Relaxed structures: PbTiO3

In PbTiO3, every Pb atom was replaced by Mg, Ge, Sr or Ba. Each began in the structure of PbTiO3, and the atoms and the lattice relaxed within its symmetry.

PbTiO3 (Pm-3m), unstable to distortion according to a learned potential, relaxed in RPBE (GPAW):
{"group": "Pm-3m", "cell": {"a": 4.002}, "sites": [["O", "3d", 0, 0, 0.5], ["Pb", "1b", 0.5, 0.5, 0.5], ["Ti", "1a", 0, 0, 0]]}

MgTiO3 (Pm-3m), unstable to distortion according to a learned potential, relaxed in PBEsol (VASP):
{"group": "Pm-3m", "cell": {"a": 3.802}, "sites": [["Mg", "1b", 0.5, 0.5, 0.5], ["O", "3d", 0, 0, 0.5], ["Ti", "1a", 0, 0, 0]]}

MgTiO3 (Pm-3m), unstable to distortion according to a learned potential, relaxed in RPBE (GPAW):
{"group": "Pm-3m", "cell": {"a": 3.867}, "sites": [["Mg", "1b", 0.5, 0.5, 0.5], ["O", "3d", 0, 0, 0.5], ["Ti", "1a", 0, 0, 0]]}

GeTiO3 (Pm-3m), unstable to distortion according to a learned potential, relaxed in RPBE (GPAW):
{"group": "Pm-3m", "cell": {"a": 3.912}, "sites": [["Ge", "1b", 0.5, 0.5, 0.5], ["O", "3d", 0, 0, 0.5], ["Ti", "1a", 0, 0, 0]]}

SrTiO3 (Pm-3m), relaxed in RPBE (GPAW):
{"group": "Pm-3m", "cell": {"a": 3.977}, "sites": [["O", "3d", 0, 0, 0.5], ["Sr", "1b", 0.5, 0.5, 0.5], ["Ti", "1a", 0, 0, 0]]}

BaTiO3 (Pm-3m), unstable to distortion according to a learned potential, relaxed in RPBE (GPAW):
{"group": "Pm-3m", "cell": {"a": 4.065}, "sites": [["Ba", "1b", 0.5, 0.5, 0.5], ["O", "3d", 0, 0, 0.5], ["Ti", "1a", 0, 0, 0]]}

BaTiO3 (Pm-3m), held on the lattice of PbTiO3, relaxed in PBEsol (VASP):
{"group": "Pm-3m", "cell": {"a": 3.921}, "sites": [["Ba", "1b", 0.5, 0.5, 0.5], ["O", "3d", 0, 0, 0.5], ["Ti", "1a", 0, 0, 0]]}

BaTiO3 (Pm-3m), held on the lattice of PbTiO3, relaxed in RPBE (GPAW):
{"group": "Pm-3m", "cell": {"a": 4.002}, "sites": [["Ba", "1b", 0.5, 0.5, 0.5], ["O", "3d", 0, 0, 0.5], ["Ti", "1a", 0, 0, 0]]}
